Y3Ag2 (P4/mbm)

The starting structure is that of Y3Au2 (P4/mbm), with Au replaced by Ag.

Method
PBE: plane-wave DFT (GPAW), gave the structure
MACE-MPA-0: machine-learned potential, relaxed for itself

Computing times, on virtual CPUs of a shared server
Method | k-points | One run
PBE (GPAW) | 4×4×8 | 2.3 min on 6 CPUs
MACE-MPA-0 | n/a | under 1 s on 1 CPU
One run is the wall time to compute the 10-atom cell from scratch, at fixed geometry with those k-points, plus any analysis of its bands, orbitals and charges, which differs between methods.

The density of states is a broadened average over interpolated bands, and can be 20% or more from the value at the Fermi level itself.

Structure
The crystal is tetragonal (P4/mbm). Its primitive cell in JSON:
{"lattice_angstrom": [[8.341, 0.0, 0.0], [0.0, 8.341, 0.0], [0.0, 0.0, 3.7649]], "species": ["Y", "Y", "Y", "Y", "Y", "Y", "Ag", "Ag", "Ag", "Ag"], "fractional": [[0.5, 0.5, 0.0], [0.0, 0.0, 0.0], [0.6665, 0.1665, 0.5], [0.3335, 0.8335, 0.5], [0.1665, 0.3335, 0.5], [0.8335, 0.6665, 0.5], [0.1271, 0.6271, 0.0], [0.8729, 0.3729, 0.0], [0.6271, 0.8729, 0.0], [0.3729, 0.1271, 0.0]]}

Properties
Property | PBE | MACE-MPA-0
Formation energy (eV/atom) | −0.247 | −0.238
Volume per atom (Å³) | 26.19 | 26.55
Bulk modulus (GPa) | n/a | 49
Density of states at E_F (states/eV per atom) | 1.45 | n/a
Highest phonon at Γ (cm⁻¹) | 139 | 125

It has no band gap in PBE.

Stability
At 0 K, PBE finds no imaginary vibration at the zone centre, though MACE-MPA-0 finds it unstable, with imaginary vibration in a supercell of 20 atoms (down to 35i cm⁻¹).